Relaxed structures: WMoS4

One point defect at a time was put into WMoS4: W-on-Mo antisite; W interstitial. The perfect cell has 24 atoms. Its lattice was held, and the atoms relaxed.

A neutral W interstitial in WMoS4 (P-6m2), 24-atom cell, relaxed in PBE+D3(BJ) (GPAW):
{"group": "P3m1", "cell": {"a": 6.301, "c": 12.096}, "sites": [["Mo", "1b", "1/3", "2/3", 0.7618], ["Mo", "3d", 0.3455, 0.1728, 0.0127], ["S", "1a", 0, 0, 0.3741], ["S", "1a", 0, 0, 0.6402], ["S", "1c", "2/3", "1/3", 0.1464], ["S", "1c", "2/3", "1/3", 0.8793], ["S", "3d", 0.0023, 0.5011, 0.3788], ["S", "3d", 0.1615, 0.3231, 0.8811], ["S", "3d", 0.1679, 0.3357, 0.14], ["S", "3d", 0.505, 0.0099, 0.6395], ["W", "1b", "1/3", "2/3", 0.0104], ["W", "1b", "1/3", "2/3", 0.5093], ["W", "3d", 0.3256, 0.1628, 0.5074]]}
